Relaxed structures: Ta4CN

In Ta4CN, one C atom in 4 was replaced by B, O or S. All runs used one cell of 24 atoms, in which the atoms and the lattice relaxed.

Ta4CN (P-3m1), relaxed in SCAN (VASP):
{"group": "P-3m1", "cell": {"a": 3.091, "c": 9.699}, "sites": [["C", "1a", 0, 0, 0], ["N", "1b", 0, 0, 0.5], ["Ta", "2d", "1/3", "2/3", 0.1287], ["Ta", "2d", "1/3", "2/3", 0.6267]]}

B substituting for C in Ta4CN (P-3m1), 1 in 4, relaxed in PBEsol (VASP):
{"group": "P-3m1", "cell": {"a": 6.199, "c": 9.741}, "sites": [["B", "1a", 0, 0, 0], ["C", "3e", 0, 0.5, 0], ["N", "1b", 0, 0, 0.5], ["N", "3f", 0, 0.5, 0.5], ["Ta", "2d", "1/3", "2/3", 0.1276], ["Ta", "2d", "1/3", "2/3", 0.6245], ["Ta", "6i", 0.1667, 0.3334, 0.3755], ["Ta", "6i", 0.1681, 0.3362, 0.8701]]}

O substituting for C in Ta4CN (P-3m1), 1 in 4, relaxed in PBEsol (VASP):
{"group": "P-3m1", "cell": {"a": 6.183, "c": 9.704}, "sites": [["C", "3e", 0, 0.5, 0], ["N", "1b", 0, 0, 0.5], ["N", "3f", 0, 0.5, 0.5], ["O", "1a", 0, 0, 0], ["Ta", "2d", "1/3", "2/3", 0.1275], ["Ta", "2d", "1/3", "2/3", 0.6266], ["Ta", "6i", 0.1666, 0.3332, 0.375], ["Ta", "6i", 0.17, 0.34, 0.8705]]}

S substituting for C in Ta4CN (P-3m1), 1 in 4, relaxed in PBEsol (VASP):
{"group": "P-3m1", "cell": {"a": 6.27, "c": 9.713}, "sites": [["C", "3e", 0, 0.5, 0], ["N", "1b", 0, 0, 0.5], ["N", "3f", 0, 0.5, 0.5], ["S", "1a", 0, 0, 0], ["Ta", "2d", "1/3", "2/3", 0.1275], ["Ta", "2d", "1/3", "2/3", 0.6228], ["Ta", "6i", 0.1667, 0.3335, 0.3771], ["Ta", "6i", 0.1752, 0.3503, 0.8657]]}

S substituting for C in Ta4CN (P-3m1), 1 in 4, relaxed in SCAN (VASP):
{"group": "P-3m1", "cell": {"a": 6.269, "c": 9.682}, "sites": [["C", "3e", 0, 0.5, 0], ["N", "1b", 0, 0, 0.5], ["N", "3f", 0, 0.5, 0.5], ["S", "1a", 0, 0, 0], ["Ta", "2d", "1/3", "2/3", 0.1284], ["Ta", "2d", "1/3", "2/3", 0.6251], ["Ta", "6i", 0.1668, 0.3337, 0.3758], ["Ta", "6i", 0.1749, 0.3499, 0.8647]]}
